Relaxed structures: NbMoCN

Films of NbMoCN with (11-20) faces were cut to different thicknesses. Each has the bulk's composition, and bare surfaces. The in-plane lattice was held at the bulk's, and all atoms relaxed.

The (11-20) surface of NbMoCN (P3m1), 4.4 Å film, relaxed in PBE (VASP):
12
Lattice="5.7844 0 0 0 5.0823 0 0 0 15.9345" pbc="T T F"
Nb 2.901 0.822 6.622
N 4.376 2.34 6.578
C 1.388 4.383 6.554
Mo 5.77 0.865 6.694
C 1.397 1.71 7.967
Nb 2.904 3.385 7.967
Mo 0.064 3.516 7.967
N 4.364 5.063 7.967
Mo 5.77 0.865 9.24
Nb 2.901 0.822 9.313
N 4.376 2.34 9.357
C 1.388 4.383 9.381

The (11-20) surface of NbMoCN (P3m1), 5.9 Å film, relaxed in PBE (VASP):
16
Lattice="5.7844 0 0 0 5.0823 0 0 0 17.4017" pbc="T T F"
Nb 2.9 0.85 6.636
N 4.395 2.376 6.63
C 1.399 4.401 6.614
Mo 5.777 0.853 6.845
Nb 2.901 3.386 7.844
C 1.457 1.713 7.928
Mo 0.032 3.395 7.863
N 4.277 5.048 7.888
Mo 0.032 0.853 9.539
N 4.277 2.507 9.513
C 1.457 4.254 9.473
Nb 2.901 0.845 9.558
Mo 5.777 3.395 10.557
C 1.399 1.86 10.788
Nb 2.9 3.391 10.766
N 4.395 4.917 10.772

The (11-20) surface of NbMoCN (P3m1), 7.3 Å film, relaxed in PBE (VASP):
20
Lattice="5.7844 0 0 0 5.0823 0 0 0 18.869" pbc="T T F"
Nb 2.915 0.836 6.594
N 4.392 2.383 6.603
C 1.415 4.394 6.559
Mo 0.015 0.89 6.746
Mo 0.041 3.499 7.798
C 1.411 1.706 7.94
Nb 2.914 3.348 7.891
N 4.337 5.077 7.905
Mo 5.779 0.694 9.434
Nb 2.882 0.858 9.434
N 4.26 2.539 9.434
C 1.367 4.162 9.434
C 1.411 1.706 10.929
Nb 2.914 3.348 10.978
N 4.337 5.077 10.964
Mo 0.041 3.499 11.071
Mo 0.015 0.89 12.123
Nb 2.915 0.836 12.274
N 4.392 2.383 12.265
C 1.415 4.394 12.31

The (11-20) surface of NbMoCN (P3m1), 8.8 Å film, relaxed in PBE (VASP):
24
Lattice="5.7844 0 0 0 5.0823 0 0 0 20.3362" pbc="T T F"
Nb 2.909 0.853 6.591
N 4.389 2.383 6.644
C 1.406 4.396 6.593
Mo 5.781 0.854 6.782
Mo 0.028 3.436 7.847
C 1.436 1.711 7.921
Nb 2.9 3.389 7.851
N 4.306 5.06 7.888
Mo 0.026 0.823 9.454
Nb 2.896 0.841 9.463
N 4.345 2.539 9.477
C 1.392 4.208 9.459
C 1.392 1.667 10.877
Mo 0.026 3.364 10.882
Nb 2.896 3.382 10.873
N 4.345 5.08 10.86
N 4.306 2.519 12.449
C 1.436 4.252 12.416
Nb 2.9 0.848 12.485
Mo 0.028 0.895 12.49
Mo 5.781 3.395 13.555
C 1.406 1.855 13.743
Nb 2.909 3.394 13.745
N 4.389 4.925 13.692
